Relaxed structures from a DFT study of interstitial As in BaTiO3 (P4mm)

They can include metastable forms and reference structures, such as a clean host or a free molecule. Learned potentials proposed many of the starting structures, and made any amorphous part.

A periodic cell (1 As, 12 Ba, 36 O and 12 Ti atoms, charge +1), relaxed in DD-RSH-CAM:
61
Lattice="-3.972 -7.944 -4.1134 3.972 -7.944 4.1134 -7.944 3.972 4.1134" pbc="T T T"
O -3.629 -5.95 -2.187
Ti -6.128 -5.902 -2.194
O -3.962 -9.871 -2.076
O -5.938 -7.873 -1.999
O -7.929 -5.947 -2.042
O -1.894 -8.072 -1.917
O -1.945 -3.757 -1.673
Ti -1.671 -6.343 -1.518
Ba -0.457 -11.591 -0.243
Ba -7.924 -3.951 -0.06
O -5.975 -9.899 0.022
Ba -4.056 -7.956 0.012
O -9.975 -5.876 -0.011
Ba -3.991 -3.95 -0.022
Ba -0.015 -3.93 0.009
O -2.001 -13.836 0.121
Ba 0.099 -8.071 0.135
O -5.907 -5.945 0.095
O -2.094 -9.804 0.233
O -6.002 -1.996 0.161
O -2.033 -1.899 0.205
O -2.008 -5.979 0.252
Ti -10.035 -5.957 1.77
Ti -6.097 -9.821 1.887
Ti -5.993 -5.887 1.904
Ti 1.881 -9.981 1.996
Ti -2.118 -9.848 2.025
O -7.945 -5.957 1.97
O 1.893 -3.878 1.964
Ti -5.921 -1.912 1.969
Ti -2.038 -1.942 1.989
O -1.976 -11.936 2.118
O -3.967 -9.898 2.112
O -0.002 -9.893 2.144
O -5.978 -7.995 2.061
O 1.964 -7.863 2.109
O -3.971 -5.979 2.138
Ti -2.009 -5.915 2.139
O -0.014 -5.93 2.124
O -5.939 -4.053 2.113
O -1.997 -3.957 2.13
O -3.986 -1.977 2.118
O -5.978 -0.067 2.093
O -1.99 -7.935 2.195
O -7.848 -2.105 2.285
O -6.062 -10.46 3.703
Ba 3.806 -7.944 4.047
Ba -4.001 0.039 4.032
Ba -0.02 -7.922 4.091
Ba -3.906 -7.841 4.067
O -1.996 -5.999 4.141
Ba -4.031 -3.96 4.06
Ba -0.068 -3.904 4.065
O -5.986 -1.995 4.23
O -6.017 -6.017 4.286
As -6.388 -9.182 4.891
O -1.99 -4.069 5.947
Ti -2.105 -5.834 6.038
Ti -6.008 -2.017 6.016
O -4.037 -1.913 6.111
O -3.935 -5.92 6.174

A periodic cell (1 As, 12 Ba, 36 O and 12 Ti atoms, net moment 1 μB), relaxed in DD-RSH-CAM:
61
Lattice="-3.972 -7.944 -4.1134 3.972 -7.944 4.1134 -7.944 3.972 4.1134" pbc="T T T"
Ti -5.919 -6.037 -2.205
O -5.937 -7.882 -2.01
O -7.891 -5.963 -2.036
O -3.944 -5.919 -1.934
O -1.97 -8.091 -1.83
Ti -1.971 -5.729 -1.79
O -1.978 -3.813 -1.434
Ba -0.171 -11.865 -0.13
Ba -3.953 -7.928 -0.087
Ba -7.692 -4.171 -0.03
Ba -0.242 -0.221 -0.042
O -1.93 -13.941 0.107
O -1.98 -9.973 0.11
O -1.996 -5.977 0.148
O -9.899 -5.877 0.096
Ba -4.047 -3.929 0.053
O -5.917 -6.002 0.156
O -6.015 -2.009 0.182
O -2.076 -1.9 0.207
Ti -5.982 -9.831 1.671
Ti -2.06 -9.987 1.898
O -3.954 -9.923 1.936
Ti -9.933 -5.846 1.942
Ti 1.868 -9.973 1.988
O -5.972 -8.046 1.976
Ti -5.929 -5.96 1.963
Ti -1.919 -6.017 1.993
Ti -2.042 -2.096 1.997
Ti -5.998 -1.904 1.997
O -1.978 -11.88 2.085
O -0.001 -9.941 2.096
O 1.972 -7.987 2.101
O -1.972 -7.941 2.084
O -7.935 -6.035 2.081
O -4.002 -6.004 2.133
O -0.052 -5.988 2.083
O -5.989 -4.094 2.13
O 1.972 -4.108 2.05
O -2.008 -3.984 2.08
O -4.01 -2.019 2.13
O 0.009 -2.028 2.054
O -5.941 -0.074 2.1
O -7.984 -1.966 2.217
Ba -3.806 -7.863 4.043
Ba 0.027 -4.018 4.029
O -1.981 -1.998 3.988
Ba -4.009 0.055 4.007
As -5.957 -10.329 4.053
Ba -0.017 -7.958 4.084
Ba -7.929 -4.018 4.087
Ba -4.028 -4.037 4.062
O -1.945 -5.973 4.183
O -5.999 -2.038 4.184
Ba -7.855 0.06 4.156
O -5.976 -6.059 4.306
O -5.956 -8.785 4.779
Ti -2.003 -5.828 6.042
O -1.954 -4.021 6.049
Ti -5.903 -1.999 5.987
O -3.984 -2.028 5.999
O -3.877 -5.976 6.197

A periodic cell (1 As, 12 Ba, 36 O and 12 Ti atoms, charge -1), relaxed in DD-RSH-CAM:
61
Lattice="-3.972 -7.944 -4.1134 3.972 -7.944 4.1134 -7.944 3.972 4.1134" pbc="T T T"
Ti -5.907 -6.026 -2.192
O -5.942 -7.885 -1.988
O -7.913 -5.965 -2.034
O -1.966 -8.082 -1.853
O -3.98 -5.9 -1.898
Ti -1.976 -5.718 -1.815
O -1.983 -3.795 -1.36
Ba -0.157 -11.915 -0.157
Ba -3.964 -7.941 -0.087
O -1.93 -9.987 0.048
Ba -7.728 -4.146 -0.042
Ba -0.196 -0.189 -0.046
O -1.935 -13.948 0.119
O -9.897 -5.9 0.104
Ba -4.063 -3.919 0.06
O -5.918 -6.013 0.162
O -2.007 -5.996 0.152
O -6.016 -2.01 0.201
O -2.088 -1.876 0.232
Ti -5.965 -9.871 1.725
Ti -2.05 -9.989 1.844
O -3.89 -9.928 1.82
Ti 1.878 -9.985 1.984
O -5.965 -8.058 1.993
Ti -5.934 -5.969 1.963
Ti -1.926 -6.013 1.972
Ti -9.933 -5.85 1.957
O 1.957 -4.115 2.043
Ti -2.053 -2.077 2.016
Ti -6.015 -1.899 2.02
O -1.98 -11.891 2.072
O 0.012 -9.953 2.09
O -1.956 -7.965 2.064
O 1.965 -7.987 2.099
O -7.923 -6.042 2.074
O -3.998 -6.016 2.131
O -0.07 -5.997 2.083
O -5.988 -4.095 2.13
O -2.013 -3.994 2.077
O -4.009 -2.015 2.148
O 0.016 -2.022 2.065
O -5.937 -0.053 2.107
O -7.968 -1.949 2.242
Ba -3.804 -7.909 4.014
Ba 0.027 -4.025 4.018
O -1.978 -2.017 4.005
Ba -3.996 0.042 4.023
As -5.951 -10.242 4.055
Ba -0.021 -7.959 4.084
Ba -7.929 -4.024 4.079
Ba -4.019 -4.047 4.055
O -1.951 -5.97 4.205
O -6.031 -2.046 4.154
Ba -7.857 0.067 4.169
O -5.967 -6.04 4.3
O -5.957 -8.68 4.847
O -4.038 -2.03 5.914
Ti -5.889 -2.01 5.963
Ti -1.999 -5.85 6.051
O -1.96 -4.008 6.08
O -3.888 -5.979 6.205

A periodic cell (1 As, 12 Ba, 36 O and 12 Ti atoms, charge +2, net moment 1 μB), relaxed in DD-RSH-CAM:
61
Lattice="-3.972 -7.944 -4.1134 3.972 -7.944 4.1134 -7.944 3.972 4.1134" pbc="T T T"
As -3.974 -7.955 -2.162
Ti -6.046 -5.881 -2.172
O -1.988 -11.905 -2.032
O -7.921 -5.971 -2.014
O -1.995 -3.983 -2.027
O -3.947 -9.921 -1.934
O -5.948 -7.943 -1.915
O -1.989 -7.939 -1.916
O -3.955 -5.969 -1.889
Ba -3.956 -11.856 -0.022
Ba -0.062 -7.931 -0.029
Ba -7.99 -3.967 -0.046
Ba -3.976 -4.032 -0.008
O -5.923 -9.904 0.145
O -9.918 -5.958 0.149
O -1.972 -13.899 0.181
O -1.963 -9.955 0.24
O -5.983 -5.938 0.232
O -1.954 -5.923 0.237
O -5.941 -2.015 0.158
O -1.975 -1.995 0.169
Ba -3.932 -7.888 0.569
Ti -5.95 -9.908 1.905
Ti -9.848 -6.045 1.913
Ti -2.075 -2.071 1.947
Ti -5.973 -1.981 1.934
Ti -9.862 -1.913 1.927
Ti -1.953 -9.968 2
O 1.894 -7.945 1.964
Ti -5.996 -5.889 2.001
Ti -1.902 -5.927 2.012
O 0.022 -9.989 2.132
O -7.974 -5.964 2.134
O 0.031 -5.905 2.113
O -7.954 -1.953 2.089
O -3.955 -2.012 2.114
O -5.917 -0.004 2.065
O -1.983 -11.94 2.159
O -3.957 -9.942 2.166
O -5.974 -7.974 2.161
O -1.913 -7.94 2.184
O -3.982 -5.914 2.197
O -5.994 -3.956 2.152
O -1.965 -3.943 2.155
Ba -7.967 -8.014 4.044
Ba -3.989 -3.982 4.014
Ba -7.952 0.066 4.044
Ba 0.062 -7.965 4.057
Ba -3.959 -7.941 4.093
Ba -3.925 0 4.065
O -6.037 -5.998 4.21
O -1.908 -5.974 4.193
O -6.005 -1.931 4.186
O -5.987 -9.954 4.281
Ti -6.012 -1.947 5.947
Ti -6.056 -6.008 5.971
Ti -1.948 -6.018 5.961
O -3.941 -6.046 6.066
O -1.922 -3.993 6.116
O -3.994 -1.94 6.099
Ba -3.996 -4.006 7.468

A periodic cell (12 Ba, 36 O and 12 Ti atoms), relaxed in DD-RSH-CAM:
60
Lattice="-3.972 -7.944 -4.1134 3.972 -7.944 4.1134 -7.944 3.972 4.1134" pbc="T T T"
Ti -6.025 -5.913 -2.173
O -1.964 -11.949 -2.009
O -3.923 -9.954 -2.012
O -5.939 -7.995 -2.007
O -1.965 -7.988 -2.007
O -7.896 -5.983 -2.005
O -3.923 -5.981 -2.007
O -1.965 -4.012 -2.006
Ba -3.994 -7.936 -0.054
Ba -7.969 -3.959 -0.043
Ba -3.996 -3.96 -0.049
O -1.978 -13.913 0.144
O -5.95 -9.945 0.138
O -1.979 -9.943 0.141
O -9.922 -5.973 0.132
O -5.95 -5.973 0.136
O -1.979 -5.971 0.14
O -5.951 -1.999 0.134
O -1.979 -1.999 0.136
Ti -6.015 -9.879 1.933
Ti -2.048 -9.888 1.935
Ti -9.999 -5.931 1.927
Ti -6.029 -5.911 1.934
Ti -2.055 -5.918 1.935
Ti -9.994 -1.951 1.934
Ti -6.021 -1.937 1.932
Ti -2.053 -1.946 1.932
O -5.937 -11.97 2.108
O -1.967 -11.961 2.11
O -7.895 -9.953 2.106
O -3.929 -9.955 2.104
O 0.048 -9.951 2.106
O -5.935 -7.993 2.106
O -1.964 -7.99 2.107
O 2.009 -7.981 2.108
O -7.895 -5.983 2.102
O -3.919 -5.982 2.104
O 0.056 -5.979 2.105
O -5.935 -4.027 2.107
O -1.964 -4.019 2.106
O -7.895 -2.011 2.104
O -3.925 -2.012 2.104
O -5.935 -0.057 2.107
Ba -7.97 -7.933 4.063
Ba -3.994 -7.932 4.068
Ba -0.024 -7.931 4.065
Ba -7.968 -3.964 4.062
Ba -3.996 -3.962 4.066
Ba -0.022 -3.963 4.062
Ba -7.97 0.004 4.063
Ba -3.995 0.006 4.066
O -5.95 -9.943 4.251
O -5.949 -5.972 4.255
O -1.977 -5.971 4.253
O -5.948 -2 4.252
Ti -6.023 -5.92 6.049
Ti -6.019 -1.953 6.046
Ti -2.052 -5.907 6.05
O -3.924 -5.982 6.219
Ba -3.998 -3.962 8.18
